Relaxed structures: PbSnSe2

Films of PbSnSe2 were cut with (001), (100) or (101) faces. Each has the bulk's composition, and bare surfaces. Indices refer to the conventional cell of the ordered crystal (P4/nmm). On the cubic axes of the simpler crystal in which Sn and Pb aren't told apart, (001) is of the type {100}, (100) is of the type {110} and (101) is of the type {221}. The in-plane lattice was held at the bulk's, and all atoms relaxed.

The (001) surface of PbSnSe2 (P4/nmm), 12.1 Å film, relaxed in PBEsol:
8
Lattice="4.2508 0 0 0 4.2508 0 0 0 22.0514" pbc="T T F"
Pb 0 1.063 6.624
Se 2.125 3.188 6.604
Sn 2.125 3.188 9.394
Se 0 1.063 9.463
Se 2.125 3.188 12.588
Sn 0 1.063 12.657
Se 0 1.063 15.448
Pb 2.125 3.188 15.427

The (100) surface of PbSnSe2 (P4/nmm), 8.5 Å film, relaxed in PBEsol:
16
Lattice="4.2508 0 0 0 12.0747 0 0 0 19.3756" pbc="T T F"
Pb 3.188 1.514 6.515
Sn 3.188 7.574 6.533
Se 3.188 10.549 6.541
Se 3.188 4.578 6.696
Se 1.063 7.537 8.315
Se 1.063 1.563 8.373
Pb 1.063 10.571 8.426
Sn 1.063 4.558 8.472
Pb 3.188 1.504 10.949
Sn 3.188 7.517 10.903
Se 3.188 10.511 11.003
Se 3.188 4.538 11.061
Se 1.063 7.496 12.679
Se 1.063 1.526 12.834
Sn 1.063 4.501 12.842
Pb 1.063 10.561 12.861

The (101) surface of PbSnSe2 (P4/nmm), 8.0 Å film, relaxed in PBEsol:
16
Lattice="12.8011 0 0 0 4.2508 0 0 0 20.0179" pbc="T T F"
Pb 11.665 3.188 6.451
Sn 6.809 1.063 6.994
Se 4.042 1.063 7.176
Se 10.217 1.063 7.583
Se 0.912 3.188 8.412
Se 6.894 3.188 8.755
Sn 3.761 3.188 8.923
Pb 12.6 1.063 10
Pb 9.474 3.188 10.018
Sn 5.512 1.063 11.095
Se 2.38 1.063 11.263
Se 8.361 1.063 11.606
Se 11.857 3.188 12.435
Se 5.231 3.188 12.842
Sn 2.464 3.188 13.024
Pb 10.41 1.063 13.567
